Relaxed structures: Sc4RuZnGa2

A uniaxial stress strained Sc4RuZnGa2 along [0001]. Positive strain is tensile. Indices refer to the conventional cell of the ordered crystal (R-3m). On the cubic axes of the simpler crystal in which Zn and Ru aren't told apart, [0001] is of the type <111>. The atoms and the rest of the lattice relaxed, so that the only stress is the imposed one.

Sc4RuZnGa2 (R-3m), -0.75% uniaxial strain along [0001], relaxed in PBEsol (VASP):
{"group": "R-3m", "cell": {"a": 4.631, "c": 22.428}, "sites": [["Ga", "6c", 0, 0, 0.2511], ["Ru", "3b", 0, 0, 0.5], ["Sc", "6c", 0, 0, 0.127], ["Sc", "6c", 0, 0, 0.3779], ["Zn", "3a", 0, 0, 0]]}

Sc4RuZnGa2 (R-3m), -1.5% uniaxial strain along [0001], relaxed in PBEsol (VASP):
{"group": "R-3m", "cell": {"a": 4.637, "c": 22.258}, "sites": [["Ga", "6c", 0, 0, 0.2511], ["Ru", "3b", 0, 0, 0.5], ["Sc", "6c", 0, 0, 0.1268], ["Sc", "6c", 0, 0, 0.378], ["Zn", "3a", 0, 0, 0]]}

Sc4RuZnGa2 (R-3m), -2.25% uniaxial strain along [0001], relaxed in PBEsol (VASP):
{"group": "R-3m", "cell": {"a": 4.644, "c": 22.089}, "sites": [["Ga", "6c", 0, 0, 0.2512], ["Ru", "3b", 0, 0, 0.5], ["Sc", "6c", 0, 0, 0.1267], ["Sc", "6c", 0, 0, 0.3781], ["Zn", "3a", 0, 0, 0]]}

Sc4RuZnGa2 (R-3m), -2.25% uniaxial strain along [0001], other dimensions held, relaxed in PBEsol (VASP):
{"group": "R-3m", "cell": {"a": 4.624, "c": 22.089}, "sites": [["Ga", "6c", 0, 0, 0.2511], ["Ru", "3b", 0, 0, 0.5], ["Sc", "6c", 0, 0, 0.1267], ["Sc", "6c", 0, 0, 0.3779], ["Zn", "3a", 0, 0, 0]]}
